Relaxed structures: MoSi2

In MoSi2, one Si atom in 18 was replaced by O, V or Ir. All runs used one cell of 27 atoms, in which the atoms and the lattice relaxed.

MoSi2 (P6222), relaxed in r2SCAN+D3(BJ):
{"group": "P6_222", "cell": {"a": 4.559, "c": 6.55}, "sites": [["Mo", "3d", 0, 0.5, "1/6"], ["Si", "6j", 0.1638, 0.3277, 0.5]]}

O substituting for Si in MoSi2 (P6222), 1 in 18, relaxed in r2SCAN:
27
Lattice="6.9388 3.9403 -0.0207 6.9831 -4.0162 0.0579 -4.658 0.0896 -6.5197" pbc="T T T"
Mo 6.804 0.033 -6.484
Si 4.582 1.4 -6.501
Si 2.266 2.991 -6.499
Mo -2.263 0.053 -6.425
O 2.79 -3.181 -6.31
Mo 3.422 -2.061 -4.487
Si 1.154 -0.636 -4.365
Si -1.079 0.66 -4.354
Si 3.47 0.653 -4.352
Mo 1.137 2.068 -4.414
Si 5.707 -0.641 -4.335
Si 8.055 0.658 -4.313
Mo 5.772 2.013 -4.3
Si 3.46 3.28 -4.298
Mo 5.746 -1.957 -2.264
Si 1.082 0.724 -2.2
Si 5.741 0.658 -2.155
Si 10.37 0.671 -2.187
Mo 3.388 1.976 -2.181
Si 3.471 -0.652 -2.13
Si 8.06 -0.689 -2.14
Mo 8.091 2.033 -2.142
Si 5.776 3.397 -2.137
Si 4.783 -1.397 0.017
Si 9.249 -1.255 -0.007
Mo 6.951 0.059 -0.002
Si 4.613 1.271 -0.016

O substituting for Si in MoSi2 (P6222), 1 in 18, relaxed in PBEsol:
27
Lattice="6.8941 3.9582 -0.0176 6.9148 -3.9935 0.0392 -4.6128 0.0583 -6.5052" pbc="T T T"
Si 0.145 -1.343 -6.486
Mo 6.803 0.024 -6.485
Si 2.253 2.779 -6.509
Mo -2.313 0.041 -6.43
O 2.798 -2.966 -6.284
Mo 3.407 -2.036 -4.462
Si -1.099 0.652 -4.351
Si 8.041 0.671 -4.365
Mo 1.119 2.033 -4.38
Si 1.135 -0.63 -4.338
Si 5.683 -0.634 -4.339
Si 3.45 0.658 -4.339
Mo 5.727 2.022 -4.315
Si 3.408 3.291 -4.306
Mo 5.696 -1.95 -2.26
Si 8.001 -0.656 -2.162
Si 1.064 0.721 -2.151
Si 5.696 0.666 -2.168
Si 10.305 0.686 -2.189
Mo 3.381 1.988 -2.175
Mo 8.033 2.023 -2.162
Si 3.437 -0.645 -2.12
Si 5.751 3.395 -2.14
Si 9.172 -1.236 -0.021
Mo 6.893 0.078 -0.004
Si 4.565 1.273 -0.017
Si 9.189 1.324 0.001

O substituting for Si in MoSi2 (P6222), 1 in 18, relaxed in r2SCAN+D3(BJ):
27
Lattice="6.8938 3.9204 -0.0212 6.9356 -3.9921 0.0545 -4.6253 0.0858 -6.494" pbc="T T T"
Mo 6.773 0.035 -6.46
Si 4.557 1.389 -6.479
Si 2.255 2.953 -6.477
Mo -2.256 0.054 -6.408
O 2.754 -3.15 -6.291
Mo 3.401 -2.044 -4.469
Mo 1.129 2.052 -4.392
Si 1.146 -0.631 -4.346
Si 5.673 -0.64 -4.319
Si 3.451 0.649 -4.336
Si -1.075 0.657 -4.339
Si 8.007 0.653 -4.296
Mo 5.737 2.001 -4.289
Si 3.437 3.265 -4.285
Mo 5.708 -1.947 -2.252
Si 1.072 0.719 -2.184
Si 10.304 0.668 -2.181
Mo 3.372 1.968 -2.174
Si 8.011 -0.683 -2.133
Si 3.448 -0.648 -2.127
Si 5.704 0.654 -2.149
Mo 8.038 2.019 -2.137
Si 5.738 3.374 -2.133
Si 4.747 -1.383 0.014
Si 9.191 -1.248 -0.01
Mo 6.906 0.06 -0.002
Si 4.584 1.267 -0.017

V substituting for Si in MoSi2 (P6222), 1 in 18, spin-polarized, relaxed in r2SCAN:
27
Lattice="6.9095 3.9929 -0.0004 6.9095 -3.9929 -0.0004 -4.6059 0 -6.5716" pbc="T T T"
Si 4.572 -1.329 -6.57
Mo 6.878 -0.017 -6.566
Si 0 1.302 -6.571
Si 1.139 -0.678 -4.392
Si 5.719 -0.632 -4.394
Si -1.115 0.635 -4.375
Si 8.069 0.639 -4.381
Si 3.48 0.669 -4.37
Mo 1.156 1.982 -4.373
Mo 5.741 2.013 -4.38
Si 3.408 3.363 -4.408
Mo 3.461 -1.978 -4.33
Mo 5.752 -1.978 -2.242
Si 8.073 -0.678 -2.18
Si 3.494 -0.632 -2.178
Si 1.144 0.639 -2.192
Si 10.328 0.635 -2.197
Si 5.733 0.669 -2.203
Mo 3.472 2.013 -2.193
Mo 8.057 1.982 -2.2
Si 5.805 3.363 -2.165
V 6.909 -2.679 0
Si 4.641 -1.329 -0.002
Mo 2.334 -0.017 -0.006
Mo 6.909 0.025 0
Si 9.213 1.302 -0.002
Si 6.909 2.694 0

V substituting for Si in MoSi2 (P6222), 1 in 18, spin-polarized, relaxed in PBEsol:
27
Lattice="6.8941 3.981 0.0056 6.8941 -3.981 0.0056 -4.6015 0 -6.5593" pbc="T T T"
Si 4.563 -1.333 -6.547
Si 4.588 1.293 -6.548
Si 1.136 -0.685 -4.37
Si 5.709 -0.636 -4.382
Si -1.119 0.633 -4.37
Si 8.057 0.642 -4.376
Si 3.464 0.664 -4.355
Mo 1.15 1.968 -4.37
Mo 5.729 2.003 -4.364
Si 3.403 3.339 -4.388
Mo 3.443 -1.975 -4.314
Mo 5.743 -1.975 -2.234
Si 8.051 -0.685 -2.178
Si 3.478 -0.636 -2.166
Si 1.13 0.642 -2.172
Si 10.306 0.633 -2.178
Si 5.723 0.664 -2.193
Mo 3.458 2.003 -2.184
Mo 8.036 1.968 -2.178
Si 5.784 3.339 -2.16
V 6.894 -2.597 0.006
Si 4.624 -1.333 -0.001
Mo 2.313 -0.012 0.002
Mo 6.894 0.009 0.006
Mo 11.475 -0.012 0.009
Si 4.599 1.293 0
Si 6.894 2.732 0.006

V substituting for Si in MoSi2 (P6222), 1 in 18, spin-polarized, relaxed in r2SCAN+D3(BJ):
27
Lattice="6.8702 3.9707 -0.0006 6.8702 -3.9707 -0.0006 -4.5796 0 -6.5436" pbc="T T T"
Si 4.549 -1.32 -6.542
Mo 6.841 -0.017 -6.539
Si 0 1.294 -6.543
Si 1.132 -0.674 -4.374
Si 5.688 -0.629 -4.375
Si -1.11 0.632 -4.357
Si 8.023 0.635 -4.362
Si 3.461 0.665 -4.352
Mo 1.149 1.971 -4.354
Mo 5.709 2.002 -4.361
Si 3.389 3.344 -4.388
Mo 3.441 -1.968 -4.314
Mo 5.719 -1.968 -2.231
Si 8.029 -0.674 -2.171
Si 3.473 -0.629 -2.17
Si 1.138 0.635 -2.183
Si 10.27 0.632 -2.188
Si 5.7 0.665 -2.193
Mo 3.452 2.002 -2.184
Mo 8.012 1.971 -2.191
Si 5.772 3.344 -2.157
V 6.87 -2.663 -0.001
Si 4.612 -1.32 -0.003
Mo 2.32 -0.017 -0.006
Mo 6.87 0.024 -0.001
Si 9.161 1.294 -0.002
Si 6.87 2.679 -0.001

Ir substituting for Si in MoSi2 (P6222), 1 in 18, relaxed in r2SCAN:
27
Lattice="6.9808 4.0214 0.0356 6.9808 -4.0214 0.0356 -4.6884 0 -6.5248" pbc="T T T"
Si 0.124 -1.392 -6.47
Mo -2.26 -0.065 -6.466
Si 4.621 1.311 -6.472
Si 5.74 -0.632 -4.354
Si 8.158 0.659 -4.377
Si 1.143 -0.635 -4.308
Si -1.114 0.628 -4.334
Si 3.493 0.658 -4.302
Mo 1.15 2.006 -4.315
Mo 5.807 2.011 -4.302
Si 3.434 3.368 -4.332
Mo 3.51 -1.987 -4.213
Mo 5.763 -1.987 -2.241
Si 5.78 0.658 -2.152
Mo 3.466 2.011 -2.151
Si 3.533 -0.632 -2.099
Si 8.13 -0.635 -2.145
Si 10.387 0.628 -2.12
Si 1.115 0.659 -2.077
Mo 8.124 2.006 -2.139
Si 5.839 3.368 -2.122
Ir 6.981 -2.741 0.036
Si 9.149 -1.392 0.017
Mo 11.533 -0.065 0.012
Mo 6.981 0.097 0.036
Si 4.652 1.311 0.018
Si 6.981 2.85 0.036

Ir substituting for Si in MoSi2 (P6222), 1 in 18, relaxed in PBEsol:
27
Lattice="6.9588 4.0116 0.035 6.9588 -4.0116 0.035 -4.673 0 -6.516" pbc="T T T"
Si 0.121 -1.389 -6.464
Mo -2.256 -0.063 -6.458
Si 4.606 1.31 -6.465
Si 8.133 0.659 -4.369
Si 1.142 -0.635 -4.303
Si 5.727 -0.634 -4.348
Si -1.116 0.63 -4.33
Si 3.48 0.657 -4.296
Mo 1.147 1.999 -4.308
Mo 5.788 2.008 -4.3
Si 3.428 3.358 -4.323
Mo 3.497 -1.983 -4.209
Mo 5.747 -1.983 -2.237
Si 5.765 0.657 -2.15
Si 3.518 -0.634 -2.098
Si 8.103 -0.635 -2.143
Si 10.361 0.63 -2.116
Si 1.111 0.659 -2.077
Mo 3.457 2.008 -2.146
Mo 8.098 1.999 -2.138
Si 5.816 3.358 -2.123
Ir 6.959 -2.729 0.035
Si 9.123 -1.389 0.018
Mo 11.501 -0.063 0.012
Mo 6.959 0.097 0.035
Si 4.638 1.31 0.019
Si 6.959 2.835 0.035

Ir substituting for Si in MoSi2 (P6222), 1 in 18, relaxed in r2SCAN+D3(BJ):
27
Lattice="6.9415 3.9994 0.0346 6.9415 -3.9994 0.0346 -4.6613 0 -6.4977" pbc="T T T"
Si 0.116 -1.379 -6.446
Mo -2.247 -0.064 -6.44
Si 4.596 1.304 -6.446
Si 8.111 0.654 -4.356
Si 1.137 -0.633 -4.293
Si 5.711 -0.63 -4.336
Si -1.109 0.625 -4.316
Si 3.475 0.654 -4.285
Mo 1.143 1.994 -4.297
Mo 5.775 2 -4.285
Si 3.415 3.351 -4.315
Mo 3.49 -1.976 -4.198
Mo 5.731 -1.976 -2.23
Si 3.511 -0.63 -2.093
Si 8.085 -0.633 -2.136
Si 10.331 0.625 -2.112
Si 1.111 0.654 -2.073
Si 5.747 0.654 -2.143
Mo 3.447 2 -2.143
Mo 8.079 1.994 -2.132
Si 5.807 3.351 -2.114
Ir 6.942 -2.725 0.035
Si 9.106 -1.379 0.018
Mo 11.469 -0.064 0.012
Mo 6.942 0.098 0.035
Si 4.625 1.304 0.018
Si 6.942 2.827 0.035
